Crystal record: Hf2GeSiO8 (P-4m2)

This crystal was built from Sn2GeSiO8 (P-4m2; itself made from SiO2 by substitution) by replacing Sn by Hf.

Method
PBEsol: plane-wave DFT (VASP), gave the structure
PET-OMat-S: machine-learned potential, relaxed for itself

Computing times, on virtual CPUs of a shared server
Method | k-points | One run
PBEsol (VASP) | 5×5×4 | 4.1 min on 1 CPU
PET-OMat-S | n/a | under 1 s on 1 CPU
One run is the wall time to compute the 12-atom cell from scratch, at fixed geometry with those k-points, plus any analysis of its bands, orbitals and charges, which differs between methods.

Structure
The crystal is tetragonal (P-4m2). Its primitive cell in fractional coordinates:
a, b, c = 5.88, 5.88, 8.338 Å; α, β, γ = 90°, 90°, 90°
O 0.7618 0 0.3772
O 0.2382 0 0.3772
O 0 0.2382 0.6228
O 0 0.7618 0.6228
O 0.2719 0.5 0.8888
O 0.7281 0.5 0.8888
O 0.5 0.7281 0.1112
O 0.5 0.2719 0.1112
Si 0.5 0.5 0
Ge 0 0 0.5
Hf 0 0.5 0.7592
Hf 0.5 0 0.2408

Hf has 4 O at 1.91 to 1.93 Å; Si has 4 O at 1.63 Å; Ge has 4 O at 1.73 Å.

Properties
Band gap (eV): PBEsol gives 4.67
Formation energy (eV/atom): PBEsol gives −2.816
Volume per atom (Å³): PBEsol gives 24.03, PET-OMat-S gives 24.47
Harmonic-mean electron mass (m_e): PBEsol gives 0.709

In PBEsol the gap is nearly direct; the valence edge is mainly O p; the conduction edge is mainly O s and Hf s.

Stability
At 0 K, PET-OMat-S finds it unstable, with imaginary vibration at the zone centre (down to 32i cm⁻¹).